Crystal record: Sr2K2AsPO8 (Amm2)

This crystal was derived from CaAgAsO4 (Cmcm) by replacing Ca by Sr, then replacing 50% of the As by P in an ordered pattern, then replacing Ag by K.

Structure relaxed by r2SCAN in our DFT code. Also run on that structure: the hybrid HSE06 (our DFT code). Relaxed separately: PBEsol (our DFT code).

Computing times, on virtual CPUs of a shared AMD EPYC server
Method | k-points | One run
r2SCAN (our DFT code) | 5×5×4 | 88 s on 1 CPU
PBEsol (our DFT code) | 5×5×4 | 59 s on 1 CPU
M11-L (VASP) | 5×5×4 | not given
r2SCAN+D3(BJ) (our DFT code) | 5×5×4 | 73 s on 2 CPUs
HSE06 (our DFT code) | 3×3×2 | 59 s on 1 CPU
DD-RSH-CAM+SOC (our DFT code) | 3×3×2 | 7.5 min on 2 CPUs
HSE06+BSE (VASP) | 4×4×3 | not given
One run is the wall time to compute the 14-atom cell from scratch, at fixed geometry with those k-points, plus any analysis of its bands, orbitals and charges, which differs between methods. One run of DD-RSH-CAM+SOC (our DFT code) leaves out the run for its permittivity. The time of a method with +BSE in its name includes its semilocal bands and screening, but not the run whose gap it borrows.

The formation energy's elemental references include orthorhombic P.

Property | r2SCAN | HSE06 | PBEsol
Band gap (eV) | 4.75 | 5.88 | 4.03
Formation energy (eV/atom) | −2.563 | n/a | −2.414
Volume per atom (Å³) | 15.72 | n/a | 15.57
Mean static permittivity | 10.7 | n/a | 12.0
Bulk modulus (GPa) | n/a | n/a | 66
Harmonic-mean electron mass (m_e) | 0.509 | n/a | 0.508

In r2SCAN the gap is direct; the valence edge is mainly O p; the conduction edge is mainly K s, O s and Sr s. The hybrid DD-RSH-CAM+SOC in our DFT code disagrees on the band gap, giving 8.50 eV. Excitons were added by the Bethe-Salpeter equation (HSE06+BSE, in VASP), on r2SCAN bands moved rigidly to the gap of HSE06. In tests, such excitons' binding energies lay 10 to 90% above those of published calculations. The ions are held still. In a polar crystal their screening weakens the real binding, at times severalfold if it is well under 1 eV. The equation's k-mesh and limited bands can put its refractive index 5% off, or 10% near the absorption edge. HSE06's gap is often 1 to 3 eV too narrow in a wide-gap crystal, and about 1 eV in a thin film, which puts the excitons too low by as much, and an index up to 15% too high. In HSE06+BSE, the lowest direct exciton's binding energy is 1.47 eV and the mean refractive index at 589 nm is 1.71. The binding energy counts from the smallest direct gap, and that exciton is dark or weak.

At 0 K, r2SCAN finds no imaginary vibration at the zone centre, though the machine-learned potential MACE-MPA-0 finds it unstable, with imaginary vibration in a supercell of 56 atoms (down to 41i cm⁻¹).

data_Sr2K2AsPO8
_symmetry_space_group_name_H-M 'Amm2'
_symmetry_Int_Tables_number 38
_cell_length_a 7.857
_cell_length_b 5.8
_cell_length_c 9.657
_cell_angle_alpha 90
_cell_angle_beta 90
_cell_angle_gamma 90
loop_
_atom_site_label
_atom_site_fract_x
_atom_site_fract_y
_atom_site_fract_z
O1 0.3261 0 0.7572
O2 0.1593 0 0.2505
O3 0 0.2187 0.4378
O4 0.5 0.2617 0.0532
Sr1 0.2445 0 0.0022
P1 0 0 0.3426
As1 0.5 0 0.657
K1 0 0 0.6876
K2 0.5 0 0.3111